Crystal record: Hg7S2Se3Te2 (R3m)

This crystal was built from Cd7S2Se3Te2 (R3m; itself made from CdSe by substitution) by replacing Cd by Hg.

Method
Structure relaxed by r2SCAN in a DFT program. Relaxed separately: PBEsol.

Computing times, on virtual CPUs of a shared AMD EPYC server
Method | k-points | One run
r2SCAN | 7×7×7 | 4.7 min on 4 CPUs
PBEsol | 7×7×7 | 2 min on 2 CPUs
HSE06 | 4×4×4 | 93 s on 8 CPUs
HSEsol+SOC | 4×4×4 | 7.2 min on 16 CPUs
One run is the wall time to compute the 14-atom cell from scratch, at fixed geometry with those k-points, plus any analysis of its bands, orbitals and charges, which differs between methods.

The formation energy's elemental references include the S8 molecule. For the thermal conductivity, force constants were fitted to randomly displaced supercells, with k-meshes of their own, for the phonons' Boltzmann equation with three-phonon, four-phonon and isotope scattering. The crystal is perfect, ordered and at its 0 K volume, and conduction and scattering by electrons are left out. With PBEsol, half of about 90 measured crystals came within a fifth and nine in ten within a factor of 1.7, not counting the softest and most anharmonic, for which no value is given. Heat that tunnels between modes is added, by Wigner's formula. Where a gap was too narrow for Born charges, long-range dipole forces are left out, which in tests changed a value by up to about 10%. Where vibrations are sensitive to thermal motion, as here, PBEsol has typically come out a sixth too low. A random alloy can conduct several times less than an ordered one, and tens of times less if its masses differ widely.

Properties
Method | Formation energy (eV/atom) | Volume per atom (Å³) | Mean lattice thermal conductivity at 300 K (W/(m K)) | Bulk modulus (GPa)
r2SCAN | −0.206 | 30.15 | n/a | n/a
PBEsol | −0.165 | 29.36 | 0.53 | 49

It has no band gap in r2SCAN.

Stability
At 0 K, r2SCAN finds no imaginary vibration at the zone centre.

Structure
Trigonal, R3m (No. 160, hexagonal axes), with a = 4.398 Å, c = 75.602 Å
S 3a (0, 0, 0.6101), 3a (0, 0, 0.7476)
Se 3a (0, 0, 0.3217), 3a (0, 0, 0.1785), 3a (0, 0, 0.0353)
Hg 3a (0, 0, 0.0000), 3a (0, 0, 0.2863), 3a (0, 0, 0.5765), 3a (0, 0, 0.8571), 3a (0, 0, 0.1434), 3a (0, 0, 0.4239), 3a (0, 0, 0.7136)
Te 3a (0, 0, 0.8945), 3a (0, 0, 0.4615)